Relaxed structures: ZrNi

Films of ZrNi with (010) faces were cut to different thicknesses. Each has the bulk's composition, and bare surfaces. The in-plane lattice was held at the bulk's, and all atoms relaxed.

The (010) surface of ZrNi (Cmcm), 5.0 Å film, relaxed in PBE (VASP):
4
Lattice="4.0748 0 0 0 3.2975 0 0 0 15.7778" pbc="T T F"
Zr 3.056 0 6.575
Ni 1.019 1.649 7.118
Ni 3.056 1.649 8.659
Zr 1.019 0 9.203

The (010) surface of ZrNi (Cmcm), 10.0 Å film, relaxed in PBE (VASP):
8
Lattice="4.0748 0 0 0 3.2975 0 0 0 20.7779" pbc="T T F"
Zr 3.056 0 6.574
Ni 1.019 1.649 7.081
Ni 3.056 1.649 8.697
Zr 1.019 0 9.28
Zr 3.056 1.649 11.498
Ni 1.019 0 12.081
Ni 3.056 0 13.697
Zr 1.019 1.649 14.204

The (010) surface of ZrNi (Cmcm), 15.0 Å film, relaxed in PBE (VASP):
12
Lattice="4.0748 0 0 0 3.2975 0 0 0 25.778" pbc="T T F"
Zr 3.056 0 6.57
Ni 1.019 1.649 7.076
Ni 3.056 1.649 8.692
Zr 1.019 0 9.273
Zr 3.056 1.649 11.501
Ni 1.019 0 12.055
Ni 3.056 0 13.723
Zr 1.019 1.649 14.277
Zr 3.056 0 16.505
Ni 1.019 1.649 17.086
Ni 3.056 1.649 18.702
Zr 1.019 0 19.208

The (010) surface of ZrNi (Cmcm), 20.0 Å film, relaxed in PBE (VASP):
16
Lattice="4.0748 0 0 0 3.2975 0 0 0 30.7781" pbc="T T F"
Zr 3.056 0 6.569
Ni 1.019 1.649 7.079
Ni 3.056 1.649 8.694
Zr 1.019 0 9.274
Zr 3.056 1.649 11.496
Ni 1.019 0 12.054
Ni 3.056 0 13.718
Zr 1.019 1.649 14.274
Zr 3.056 0 16.504
Ni 1.019 1.649 17.06
Ni 3.056 1.649 18.724
Zr 1.019 0 19.282
Zr 3.056 1.649 21.505
Ni 1.019 0 22.084
Ni 3.056 0 23.7
Zr 1.019 1.649 24.209
